Relaxed structures: Ge

In pure Ge, a fraction x of the Ge atoms was replaced by C. Every composition used one cell of 8 atoms, and the atoms and the lattice relaxed.

Ge (Fd-3m), relaxed in PBE+D3 (CP2K):
{"group": "Fd-3m", "origin": 2, "cell": {"a": 5.761}, "sites": [["Ge", "8b", 0.125, 0.125, 0.625]]}

Ge5C3 (P-43m), relaxed in r2SCAN (VASP):
{"group": "P-43m", "cell": {"a": 4.878}, "sites": [["C", "3d", 0, 0, 0.5], ["Ge", "1b", 0.5, 0.5, 0.5], ["Ge", "4e", 0.2315, 0.2315, 0.7685]]}

GeC (F-43m), relaxed in LDA (Quantum ESPRESSO):
{"group": "F-43m", "cell": {"a": 4.53}, "sites": [["C", "4d", 0.25, 0.25, 0.75], ["Ge", "4a", 0, 0, 0]]}

GeC (F-43m), relaxed in r2SCAN (VASP):
{"group": "F-43m", "cell": {"a": 4.588}, "sites": [["C", "4d", 0.25, 0.25, 0.75], ["Ge", "4a", 0, 0, 0]]}

GeC (F-43m), relaxed in PBE+D3 (CP2K):
{"group": "F-43m", "cell": {"a": 4.6}, "sites": [["C", "4d", 0.25, 0.25, 0.75], ["Ge", "4a", 0, 0, 0]]}

GeC7 (P-43m), relaxed in r2SCAN (VASP):
{"group": "P-43m", "cell": {"a": 3.864}, "sites": [["C", "3d", 0, 0, 0.5], ["C", "4e", 0.2284, 0.2284, 0.7716], ["Ge", "1b", 0.5, 0.5, 0.5]]}
